Computed properties of Y4N2Br5Cl (Cm)

This crystal was derived from Y2NCl3 (C2/m) by replacing 83.3% of the Cl by Br in an ordered pattern.

We optimised the atoms and lattice with plane-wave r2SCAN, keeping the symmetry. For comparison we relaxed it with the hybrid HSE06 and PBEsol.

Computing times, on virtual CPUs of a shared AMD EPYC server
Method | k-points | One run
r2SCAN | 7×7×7 | 4.7 min on 2 CPUs
PBEsol | 7×7×7 | 3.2 min on 1 CPU
r2SCAN+D3(BJ)-ATM | 7×7×7 | 3.1 min on 1 CPU
HSE06 | 4×4×4 | 83 s on 4 CPUs
One run is the wall time to compute the 12-atom cell from scratch, at fixed geometry with those k-points, plus any analysis of its bands, orbitals and charges, which differs between methods. Semilocal runs correct the energies, forces and stresses of HSE06 for a coarse k-mesh, and a single run's time leaves them out.

The formation energy's elemental references include the Br2 molecule. The HSE06 k-mesh is coarse, which can put its gap about 0.05 eV off.

{"space_group": "Cm (No. 8)", "abc_angstrom": [17.117, 3.863, 11.013], "angles": [90, 121.66, 90], "sites": [["N", "2a", 0.9273, 0, 0.3462], ["N", "2a", 0.0744, 0, 0.6549], ["Br", "2a", 0.836, 0, 0.9806], ["Br", "2a", 0.1667, 0, 0.0167], ["Cl", "2a", 0.7096, 0, 0.609], ["Br", "2a", 0.2783, 0, 0.3884], ["Br", "2a", 0.5477, 0, 0.2397], ["Br", "2a", 0.4542, 0, 0.7619], ["Y", "2a", 0.922, 0, 0.5457], ["Y", "2a", 0.0811, 0, 0.4574], ["Y", "2a", 0.6349, 0, 0.7856], ["Y", "2a", 0.3678, 0, 0.2138]]}

Property | Method and value
Band gap (eV) | r2SCAN gives 2.24, HSE06 gives 3.02, PBEsol gives 1.83
Formation energy (eV/atom) | r2SCAN gives −2.260, HSE06 gives −2.127, PBEsol gives −2.056
Volume per atom (Å³) | r2SCAN gives 25.83, HSE06 gives 27.71, PBEsol gives 24.98
Mean static permittivity | r2SCAN gives 8.1, PBEsol gives 8.3
Bulk modulus (GPa) | PBEsol gives 19

In r2SCAN the gap is indirect; the valence edge is mainly N p; the conduction edge is mainly Y d.

At 0 K, r2SCAN finds no imaginary vibration at the zone centre.